Relaxed structures: InAlS2

In InAlS2, a fraction x of the Al atoms was replaced by Ga. Every composition used one cell of 8 atoms with 2 of these sites, and the atoms and the lattice relaxed.

InAlS2 (Ima2), relaxed in r2SCAN+D3(BJ) (our DFT code):
{"group": "Ima2", "cell": {"a": 6.822, "b": 9.044, "c": 6.059}, "sites": [["Al", "4b", 0.25, 0.1305, 0.0569], ["In", "4b", 0.25, 0.6612, 0.9961], ["S", "4a", 0, 0, 0.2078], ["S", "4b", 0.25, 0.1378, 0.6913]]}

InAlS2 (Ima2), relaxed in OFR2 (VASP):
{"group": "Ima2", "cell": {"a": 6.802, "b": 9.014, "c": 6.047}, "sites": [["Al", "4b", 0.25, 0.6306, 0.056], ["In", "4b", 0.25, 0.1636, 0.9964], ["S", "4a", 0, 0, 0.7107], ["S", "4b", 0.25, 0.6362, 0.6891]]}

InAlS2 (Ima2), relaxed in LDA (CP2K):
{"group": "Ima2", "cell": {"a": 6.709, "b": 8.873, "c": 5.99}, "sites": [["Al", "4b", 0.25, 0.6306, 0.0538], ["In", "4b", 0.25, 0.1671, 0.9989], ["S", "4a", 0, 0, 0.7138], ["S", "4b", 0.25, 0.6334, 0.6856]]}

In2AlGaS4 (Cm), relaxed in r2SCAN+D3(BJ) (our DFT code):
{"group": "Cm", "cell": {"a": 10.877, "b": 6.83, "c": 6.063, "beta": 123.73}, "sites": [["Al", "2a", 0.38, 0.5, 0.5733], ["Ga", "2a", 0.1187, 0, 0.3141], ["In", "2a", 0.0867, 0.5, 0.8432], ["In", "2a", 0.4132, 0, 0.1667], ["S", "2a", 0.1133, 0, 0.6766], ["S", "2a", 0.3851, 0.5, 0.944], ["S", "4b", 0.2515, 0.2507, 0.2889]]}

In2AlGaS4 (Cm), relaxed in OFR2 (VASP):
{"group": "Cm", "cell": {"a": 10.844, "b": 6.81, "c": 6.048, "beta": 123.74}, "sites": [["Al", "2a", 0.38, 0.5, 0.5741], ["Ga", "2a", 0.1185, 0, 0.3149], ["In", "2a", 0.0846, 0.5, 0.8406], ["In", "2a", 0.4156, 0, 0.1688], ["S", "2a", 0.1148, 0, 0.6802], ["S", "2a", 0.3837, 0.5, 0.9449], ["S", "4b", 0.2514, 0.2505, 0.2862]]}

In2AlGaS4 (Cm), relaxed in LDA (CP2K):
{"group": "Cm", "cell": {"a": 10.699, "b": 6.719, "c": 5.991, "beta": 123.91}, "sites": [["Al", "2a", 0.3798, 0.5, 0.5764], ["Ga", "2a", 0.119, 0, 0.3179], ["In", "2a", 0.081, 0.5, 0.8334], ["In", "2a", 0.419, 0, 0.1689], ["S", "2a", 0.1174, 0, 0.6874], ["S", "2a", 0.3806, 0.5, 0.9456], ["S", "4b", 0.2516, 0.2508, 0.283]]}

InGaS2 (Ima2), relaxed in PBEsol (our DFT code) (doubtful: two programs disagree under PBEsol):
{"group": "Ima2", "cell": {"a": 6.799, "b": 9.005, "c": 6.044}, "sites": [["Ga", "4b", 0.25, 0.1304, 0.0521], ["In", "4b", 0.25, 0.6678, 0.9982], ["S", "4a", 0, 0, 0.2201], ["S", "4b", 0.25, 0.1318, 0.6817]]}

InGaS2 (Ima2), relaxed in OFR2 (VASP):
{"group": "Ima2", "cell": {"a": 6.818, "b": 9.03, "c": 6.045}, "sites": [["Ga", "4b", 0.25, 0.631, 0.0539], ["In", "4b", 0.25, 0.1671, 0.9944], ["S", "4a", 0, 0, 0.7193], ["S", "4b", 0.25, 0.6328, 0.6845]]}

InGaS2 (Ima2), relaxed in LDA (CP2K):
{"group": "Ima2", "cell": {"a": 6.729, "b": 8.893, "c": 5.992}, "sites": [["Ga", "4b", 0.25, 0.1304, 0.051], ["In", "4b", 0.25, 0.6706, 0.9986], ["S", "4a", 0, 0, 0.2228], ["S", "4b", 0.25, 0.1299, 0.6797]]}
